Monoclinic TiZrCoSi2 from first principles

This crystal was modelled from HfZrCoSi2 (C2/m) by replacing Hf by Ti.

Structure relaxed by r2SCAN in the program VASP. Relaxed separately: PBEsol (VASP) and the machine-learned potential PET-OMat-S.

Computing times, on virtual CPUs of a shared AMD EPYC server
Method | k-points | One run
r2SCAN (VASP) | 8×8×4 | not given
r2SCAN (GPAW) | 8×8×4 | 4.4 min on 8 CPUs
PBEsol (VASP) | 8×8×4 | not given
MS-PBEl (VASP) | 8×8×4 | not given
PET-OMat-S | n/a | under 1 s on 1 CPU
One run is the wall time to compute the 10-atom cell from scratch, at fixed geometry with those k-points, plus any analysis of its bands, orbitals and charges, which differs between methods.

The properties listed below are for a state with no moment on Co. The density of states is a broadened average over interpolated bands, and can be 20% or more from the value at the Fermi level itself.

The crystal is monoclinic (C2/m). Its primitive cell in POSCAR format:
TiZrCoSi2
1.0
4.9058 -1.8654 0.0578
4.9058 1.8654 0.0578
-4.3591 0 8.0272
Si Co Zr Ti
4 2 2 2
Direct
0.3625 0.3625 0.932
0.6375 0.6375 0.068
0.4887 0.4887 0.6306
0.5113 0.5113 0.3694
0.2774 0.2774 0.1227
0.7226 0.7226 0.8773
0.19 0.19 0.6044
0.81 0.81 0.3956
0.999 0.999 0.1682
0.001 0.001 0.8318

At 0 K, PET-OMat-S finds no imaginary vibration in a supercell of 40 atoms.

Formation energy (eV/atom): r2SCAN gives −0.837, PBEsol gives −0.921, PET-OMat-S gives −0.844
Volume per atom (Å³): r2SCAN gives 14.79, PBEsol gives 14.56, PET-OMat-S gives 14.95
Bulk modulus (GPa): PET-OMat-S gives 157
Density of states at E_F (states/eV per atom): r2SCAN gives 0.69, PBEsol gives 0.72

It has no band gap in r2SCAN, and the states at the Fermi level are mainly Co d and Ti d.